Relaxed structures: Ru2RhNi

In Ru2RhNi at 5 GPa, every Ni atom was replaced by Al or Pt. Each began in the structure of Ru2RhNi, and the atoms and the lattice relaxed at 5 GPa within its symmetry.

Ru2RhNi (P2/m), at 5 GPa, relaxed in PBE (SIESTA):
{"group": "P2/m", "cell": {"a": 4.55, "b": 2.656, "c": 4.575, "beta": 109.2}, "sites": [["Ni", "1e", 0.5, 0.5, 0], ["Rh", "1a", 0, 0, 0], ["Ru", "1f", 0, 0.5, 0.5], ["Ru", "1g", 0.5, 0, 0.5]]}

Ru2RhAl (P2/m), at 5 GPa, relaxed in PBEsol (VASP):
{"group": "P2/m", "cell": {"a": 4.484, "b": 2.701, "c": 4.575, "beta": 107.01}, "sites": [["Al", "1e", 0.5, 0.5, 0], ["Rh", "1a", 0, 0, 0], ["Ru", "1f", 0, 0.5, 0.5], ["Ru", "1g", 0.5, 0, 0.5]]}

Ru2RhAl (P2/m), at 5 GPa, relaxed in PBE (SIESTA):
{"group": "P2/m", "cell": {"a": 4.535, "b": 2.736, "c": 4.631, "beta": 106.94}, "sites": [["Al", "1e", 0.5, 0.5, 0], ["Rh", "1a", 0, 0, 0], ["Ru", "1f", 0, 0.5, 0.5], ["Ru", "1g", 0.5, 0, 0.5]]}

Ru2RhPt (P2/m), at 5 GPa, relaxed in PBEsol (VASP):
{"group": "P2/m", "cell": {"a": 4.627, "b": 2.674, "c": 4.645, "beta": 109.38}, "sites": [["Pt", "1e", 0.5, 0.5, 0], ["Rh", "1a", 0, 0, 0], ["Ru", "1f", 0, 0.5, 0.5], ["Ru", "1g", 0.5, 0, 0.5]]}

Ru2RhPt (P2/m), at 5 GPa, relaxed in PBE (SIESTA):
{"group": "P2/m", "cell": {"a": 4.685, "b": 2.707, "c": 4.703, "beta": 109.39}, "sites": [["Pt", "1e", 0.5, 0.5, 0], ["Rh", "1a", 0, 0, 0], ["Ru", "1f", 0, 0.5, 0.5], ["Ru", "1g", 0.5, 0, 0.5]]}
